Relaxed structures: TaFePt2

In TaFePt2, one Fe atom in 8 was replaced by Ni, Zn or Mo. All runs used one cell of 32 atoms, in which the atoms and the lattice relaxed.

Ni substituting for Fe in TaFePt2 (P4/mmm), 1 in 8, spin-polarized, relaxed in PBEsol:
{"group": "I4/mmm", "cell": {"a": 10.755, "c": 7.883}, "sites": [["Fe", "2b", 0, 0, 0.5], ["Fe", "4c", 0, 0.5, 0], ["Fe", "8h", 0.2498, 0.2498, 0], ["Ni", "2a", 0, 0, 0], ["Pt", "16k", 0.1249, 0.3751, 0.25], ["Pt", "16m", 0.1253, 0.1253, 0.2497], ["Ta", "8i", 0, 0.2529, 0], ["Ta", "8j", 0, 0.2496, 0.5]]}

Zn substituting for Fe in TaFePt2 (P4/mmm), 1 in 8, spin-polarized, relaxed in PBEsol:
{"group": "I4/mmm", "cell": {"a": 10.782, "c": 7.88}, "sites": [["Fe", "2b", 0, 0, 0.5], ["Fe", "4c", 0, 0.5, 0], ["Fe", "8h", 0.2495, 0.2495, 0], ["Pt", "16k", 0.1249, 0.3751, 0.25], ["Pt", "16m", 0.1262, 0.1262, 0.2486], ["Ta", "8i", 0, 0.2599, 0], ["Ta", "8j", 0, 0.2487, 0.5], ["Zn", "2a", 0, 0, 0]]}

Mo substituting for Fe in TaFePt2 (P4/mmm), 1 in 8, spin-polarized, relaxed in PBEsol:
{"group": "I4/mmm", "cell": {"a": 10.788, "c": 7.947}, "sites": [["Fe", "2b", 0, 0, 0.5], ["Fe", "4c", 0, 0.5, 0], ["Fe", "8h", 0.2489, 0.2489, 0], ["Mo", "2a", 0, 0, 0], ["Pt", "16k", 0.1247, 0.3753, 0.25], ["Pt", "16m", 0.126, 0.126, 0.2546], ["Ta", "8i", 0, 0.2522, 0], ["Ta", "8j", 0, 0.2513, 0.5]]}
